Computed properties of BaSr4N2Te2 (C2/m)

This crystal was built from Sr5N2S2 (C2/m) by replacing 20% of the Sr by Ba in an ordered pattern, then replacing S by Te.

We optimised the atoms and lattice with plane-wave r2SCAN in our DFT code, keeping the symmetry. For comparison we relaxed it with the hybrid HSE06 (our DFT code), PBEsol (our DFT code) and the machine-learned potential MACE-MPA-0.

Computing times, on virtual CPUs of a shared AMD EPYC server
Method | k-points | One run
r2SCAN (our DFT code) | 5×5×4 | 1.7 min on 1 CPU
PBEsol (our DFT code) | 5×5×4 | 41 s on 1 CPU
MS-B86bl (VASP) | 5×5×4 | not given
r2SCAN+D3(BJ) (our DFT code) | 5×5×4 | 34 s on 1 CPU
HSE06 (our DFT code) | 4×4×3 | 52 s on 2 CPUs
PBEsol0 (our DFT code) | 4×4×3 | 62 s on 2 CPUs
MACE-MPA-0 | n/a | under 1 s on 1 CPU
One run is the wall time to compute the 9-atom cell from scratch, at fixed geometry with those k-points, plus any analysis of its bands, orbitals and charges, which differs between methods. Semilocal runs correct the energies, forces and stresses of HSE06 (our DFT code) and PBEsol0 (our DFT code) for a coarse k-mesh, and a single run's time leaves them out.

The cell's proportions changed by 37% as it relaxed. Spin-orbit coupling is left out of the properties listed below, though the crystal holds Te. The HSE06 k-mesh is coarse, which can put its gap about 0.05 eV off.

The crystal is monoclinic (C2/m). Its primitive cell in extended XYZ format, in Å:
9
Lattice="8.5095 -2.722 0.5759 8.5095 2.722 0.5759 -5.1366 0 5.8163" pbc="T T T"
N 0.442 0 2.694
N 11.441 0 4.275
Te 6.172 0 1.124
Te 5.711 0 5.844
Ba 0 0 0
Sr -1.145 0 4.395
Sr 13.028 0 2.573
Sr 2.628 0 3.805
Sr 9.255 0 3.164

Ba has 2 N at 2.73 and 4 Te at 3.63 Å.

At 0 K, r2SCAN finds no imaginary vibration at the zone centre.

Property | r2SCAN | HSE06 | PBEsol | MACE-MPA-0
Band gap (eV) | 1.05 | 1.54 | 0.75 | n/a
Formation energy (eV/atom) | −1.213 | −1.066 | −1.044 | −1.012
Volume per atom (Å³) | 31.73 | 31.78 | 30.32 | 32.93
Bulk modulus (GPa) | n/a | 31 | 31 | 24
Harmonic-mean electron mass (m_e) | 0.684 | 0.237 | n/a | n/a
Shear modulus (GPa) | n/a | 17 | 16 | 12

In r2SCAN the valence edge is mainly N p. The hybrid PBEsol0 in our DFT code disagrees on the band gap, giving 2.21 eV.